Crystal record: BiCrO3 (R32)

The starting structure is that of Cr2O3 (R-3c), with 1/2 of the Cr replaced by Bi in one ordered arrangement.

VASP relaxed the cell in PBE, with PBE PAW potentials (O, Cr_pv, Bi_d), a 520 eV cutoff, Gaussian smearing of 0.02 eV. A copy was also relaxed with the machine-learned potential MACE-MPA-0.

Computing times, on virtual CPUs of a shared server
Method | k-points | One run
PBE (VASP) | 5×5×5 | 4.3 min on 1 CPU
MACE-MPA-0 | n/a | under 1 s on 1 CPU
One run is the wall time to compute the 10-atom cell from scratch, at fixed geometry with those k-points, plus any analysis of its bands, orbitals and charges, which differs between methods.

Spin-orbit coupling is left out of the properties listed below, though the crystal holds Bi. In PBE, the conduction edge lies off the points of symmetry and was only roughly located, which at times puts the electron mass 10% or more off. Bulk BiCrO3 was computed with parallel spins. At its relaxed geometry under PBE, one antiparallel start ends about 20 meV per magnetic atom higher, and no other order was tried.

Property | Method and value
Band gap (eV) | PBE gives 0.36
Formation energy (eV/atom) | PBE gives −1.421
Spin moment per atom (μB) | PBE gives 0.60
Volume per atom (Å³) | PBE gives 13.20, MACE-MPA-0 gives 13.43
Bulk modulus (GPa) | MACE-MPA-0 gives 145
Harmonic-mean electron mass (m_e) | PBE gives 1.266
Harmonic-mean hole mass (m_e) | PBE gives 0.77

In PBE the valence edge is mainly Cr d and O p; the conduction edge is mainly Cr d.

At 0 K, MACE-MPA-0 finds it unstable, with imaginary vibration in a supercell of 80 atoms (down to 92i cm⁻¹).

{"space_group": "R32 (No. 155, hexagonal axes)", "abc_angstrom": [5.654, 5.654, 14.302], "angles": [90, 90, 120], "sites": [["O", "9d", 0, 0.657, 0], ["O", "9e", 0, 0.2548, 0.5], ["Cr", "6c", 0, 0, 0.3999], ["Bi", "6c", 0, 0, 0.1095]]}

Cr has 6 O at 2.03 to 2.09 Å; Bi has 6 O at 2.29 to 2.49 Å.